Relaxed structures: Ta2WMo2

Films of Ta2WMo2 with (010) faces were cut to different thicknesses. Each has the bulk's composition, and bare surfaces. Indices refer to the conventional cell of the ordered crystal (Fmmm). The in-plane lattice was held at the bulk's, and all atoms relaxed.

The (010) surface of Ta2WMo2 (Fmmm), 6.8 Å film, relaxed in PBEsol (Quantum ESPRESSO):
15
Lattice="11.3261 0.0038 0 -0.4436 3.1348 0 0 0 17.5664" pbc="T T F"
Ta 4.36 0.617 6.472
Ta 6.522 2.522 6.472
W 0 0 6.64
Mo 8.942 1.265 6.611
Mo 1.94 1.873 6.611
Mo 2.205 0.312 8.783
Ta 6.693 0.947 8.783
W -0.222 1.567 8.783
Ta 4.19 2.192 8.783
Mo 8.678 2.827 8.783
W 0 0 10.926
Mo 8.942 1.265 10.955
Mo 1.94 1.873 10.955
Ta 4.36 0.617 11.095
Ta 6.522 2.522 11.095
